Relaxed structures: La2Ru6InSi3

A uniaxial stress strained La2Ru6InSi3 along [001]. Positive strain is tensile. Indices refer to the conventional cell of the ordered crystal (Pmm2). The atoms and the rest of the lattice relaxed, so that the only stress is the imposed one.

La2Ru6InSi3 (Pmm2), -3% uniaxial strain along [001], relaxed in PBEsol (GPAW) (doubtful):
{"group": "Pmm2", "cell": {"a": 3.764, "b": 5.632, "c": 9.725}, "sites": [["In", "1b", 0, 0.5, 0.1572], ["La", "1a", 0, 0, 0.9925], ["La", "1b", 0, 0.5, 0.5065], ["Ru", "1c", 0.5, 0, 0.4989], ["Ru", "1d", 0.5, 0.5, 0.9758], ["Ru", "2h", 0.5, 0.2372, 0.753], ["Ru", "2h", 0.5, 0.2563, 0.2752], ["Si", "1a", 0, 0, 0.3289], ["Si", "1a", 0, 0, 0.6607], ["Si", "1b", 0, 0.5, 0.8231]]}

La2Ru6InSi3 (Pmm2), -1.5% uniaxial strain along [001], relaxed in PBEsol (GPAW) (doubtful):
{"group": "Pmm2", "cell": {"a": 3.742, "b": 5.605, "c": 9.875}, "sites": [["In", "1b", 0, 0.5, 0.1561], ["La", "1a", 0, 0, 0.9892], ["La", "1b", 0, 0.5, 0.5082], ["Ru", "1c", 0.5, 0, 0.4994], ["Ru", "1d", 0.5, 0.5, 0.9751], ["Ru", "2h", 0.5, 0.2377, 0.7526], ["Ru", "2h", 0.5, 0.2588, 0.2781], ["Si", "1a", 0, 0, 0.3283], ["Si", "1a", 0, 0, 0.66], ["Si", "1b", 0, 0.5, 0.8223]]}

La2Ru6InSi3 (Pmm2), +1.5% uniaxial strain along [001], relaxed in PBEsol (GPAW) (doubtful):
{"group": "Pmm2", "cell": {"a": 3.698, "b": 5.557, "c": 10.176}, "sites": [["In", "1b", 0, 0.5, 0.1549], ["La", "1a", 0, 0, 0.9798], ["La", "1b", 0, 0.5, 0.5113], ["Ru", "1c", 0.5, 0, 0.5016], ["Ru", "1d", 0.5, 0.5, 0.9747], ["Ru", "2h", 0.5, 0.241, 0.75], ["Ru", "2h", 0.5, 0.2625, 0.2841], ["Si", "1a", 0, 0, 0.3291], ["Si", "1a", 0, 0, 0.6586], ["Si", "1b", 0, 0.5, 0.8218]]}

La2Ru6InSi3 (Pmm2), +3% uniaxial strain along [001], relaxed in PBEsol (GPAW) (doubtful):
{"group": "Pmm2", "cell": {"a": 3.67, "b": 5.545, "c": 10.326}, "sites": [["In", "1b", 0, 0.5, 0.1543], ["La", "1a", 0, 0, 0.974], ["La", "1b", 0, 0.5, 0.5131], ["Ru", "1c", 0.5, 0, 0.5029], ["Ru", "1d", 0.5, 0.5, 0.9744], ["Ru", "2h", 0.5, 0.2438, 0.7479], ["Ru", "2h", 0.5, 0.2644, 0.2874], ["Si", "1a", 0, 0, 0.3306], ["Si", "1a", 0, 0, 0.6582], ["Si", "1b", 0, 0.5, 0.822]]}

La2Ru6InSi3 (Pmm2), +3% uniaxial strain along [001], other dimensions held, relaxed in PBEsol (GPAW) (doubtful):
{"group": "Pmm2", "cell": {"a": 3.722, "b": 5.578, "c": 10.326}, "sites": [["In", "1b", 0, 0.5, 0.1549], ["La", "1a", 0, 0, 0.9744], ["La", "1b", 0, 0.5, 0.5122], ["Ru", "1c", 0.5, 0, 0.5026], ["Ru", "1d", 0.5, 0.5, 0.9734], ["Ru", "2h", 0.5, 0.2416, 0.7492], ["Ru", "2h", 0.5, 0.2636, 0.2871], ["Si", "1a", 0, 0, 0.3303], ["Si", "1a", 0, 0, 0.6581], ["Si", "1b", 0, 0.5, 0.8216]]}
